Computed properties of Ti5V2 (I4/mmm)

This crystal was modelled from Nb5V2 (I4/mmm) by replacing Nb by Ti.

VASP relaxed the cell in r2SCAN, with PBE PAW potentials (Ti_sv, V_sv), a 500 eV cutoff, Gaussian smearing of 0.1 eV. A copy was also relaxed with PBEsol (VASP) and the machine-learned potential PET-OMat-S.

Computing times, on virtual CPUs of a shared Intel Xeon server
Method | k-points | One run
r2SCAN (VASP) | 12×12×12 | 4.8 min on 4 CPUs
PBEsol (VASP) | 12×12×12 | 3.8 min on 2 CPUs
MS-B86bl (VASP) | 12×12×12 | 6.9 min on 4 CPUs
PET-OMat-S | n/a | under 1 s on 1 CPU
One run is the wall time to compute the 7-atom cell from scratch, at fixed geometry with those k-points, plus any analysis of its bands, orbitals and charges, which differs between methods.

The density of states is a broadened average over interpolated bands, and can be 20% or more from the value at the Fermi level itself.

data_Ti5V2
_symmetry_space_group_name_H-M 'I4/mmm'
_symmetry_Int_Tables_number 139
_cell_length_a 3.03
_cell_length_b 3.03
_cell_length_c 24.758
_cell_angle_alpha 90
_cell_angle_beta 90
_cell_angle_gamma 90
loop_
_atom_site_label
_atom_site_fract_x
_atom_site_fract_y
_atom_site_fract_z
V1 0 0 0.2757
Ti1 0 0 0
Ti2 0 0 0.1559
Ti3 0 0 0.4221

Property | r2SCAN | PBEsol | PET-OMat-S
Formation energy (eV/atom) | 0.066 | 0.054 | 0.058
Volume per atom (Å³) | 16.23 | 15.58 | 16.27
Bulk modulus (GPa) | n/a | n/a | 108
Density of states at E_F (states/eV per atom) | 1.59 | 1.69 | n/a

It has no band gap in r2SCAN, and the states at the Fermi level are mainly Ti d and V d.

At 0 K, PET-OMat-S finds no imaginary vibration in a supercell of 28 atoms. In r2SCAN it is unstable against its elements.